Tetragonal CaRuSn from first principles

This crystal was modelled from LaRuSn (P4/nmm) by replacing La by Ca.

We optimised the atoms and lattice with plane-wave r2SCAN in our DFT code, keeping the symmetry. For comparison we relaxed it with the hybrid HSE06 (our DFT code).

Computing times, on virtual CPUs of a shared AMD EPYC server
Method | k-points | One run
r2SCAN (our DFT code) | 9×9×6 | 57 s on 1 CPU
LAK (VASP) | 9×9×6 | not given
HSE06 (our DFT code) | 7×7×5 | 77 s on 4 CPUs
HSE12s (our DFT code) | 7×7×5 | 68 s on 4 CPUs
PBEsol+DMFT (w2dynamics) | 8×8×6 | not given
One run is the wall time to compute the 6-atom cell from scratch, at fixed geometry with those k-points, plus any analysis of its bands, orbitals and charges, which differs between methods. DMFT's k-points and times are for primitive cells, which can have fewer atoms, and one run covers its bands and all the iterations of its loop.

The plasma energy is the unscreened one, from the bands' slopes on the Fermi surface, which was sampled on a fine grid of its own, and not on the k-mesh. It is not the plasmon's energy, which is shifted by transitions between bands. Among metals that have been measured, Drude fits to optical data mostly come within 10% of such values for simple and noble metals. They are up to about 40% lower for transition metals and their compounds, and lower still for strongly correlated ones. The mean over directions is a root mean square, and can be far from the value in any one direction: here the values in the basal plane and along c differ by a factor of up to 1.9. The product ρλ of resistivity and mean free path follows from the Fermi surface alone, which was sampled on a fine grid of its own, and not on the k-mesh. It assumes one mean free path λ for all electrons, and gives neither ρ nor λ by itself. The smaller it is, the less resistivity a thin film's or wire's surfaces add. As a guide to real films it is rough: among metals that have been measured, fits to resistivity against thickness match it for some, and are larger for most, at times tenfold. The mean over directions is a harmonic one, and can be far from the value in any one direction: here the values in the basal plane and along c differ by a factor of up to 3.0. HSE06 tends to make a metal's bands too wide and its moments too large, so a GGA is often nearer to measurement.

The crystal is tetragonal (P4/nmm). Its primitive cell in POSCAR format:
CaRuSn
1.0
4.5544 0 0
0 4.5544 0
0 0 6.8616
Ru Sn Ca
2 2 2
Direct
0 0 0
0.5 0.5 0
0.5 0 0.8005
0 0.5 0.1995
0.5 0 0.2972
0 0.5 0.7028

At 0 K, r2SCAN finds no imaginary vibration in a supercell of 108 atoms.

Property | Method and value
Formation energy (eV/atom) | r2SCAN gives −0.453, HSE06 gives −0.474
Volume per atom (Å³) | r2SCAN gives 23.72, HSE06 gives 23.79
Drude plasma energy (mean over directions), in eV | r2SCAN gives 2.07
Resistivity times mean free path, ρλ (mean over directions), in 10⁻¹⁶ Ω m² | r2SCAN gives 43.8

It has no band gap in r2SCAN. It has none in HSE06 or HSE12s either. Local-orbital rev-vdW-DF2 in the program CP2K disagrees on the formation energy, giving −0.270 eV/atom. Dynamical mean-field theory (PBEsol+DMFT in w2dynamics; U = 4.7 eV and J = 0.62 eV on Ru d) describes the paramagnet at 600 K. Such results depend on U and J. The paramagnet is a Fermi liquid. It has a mass enhancement of 1.1 and no large unscreened d moment.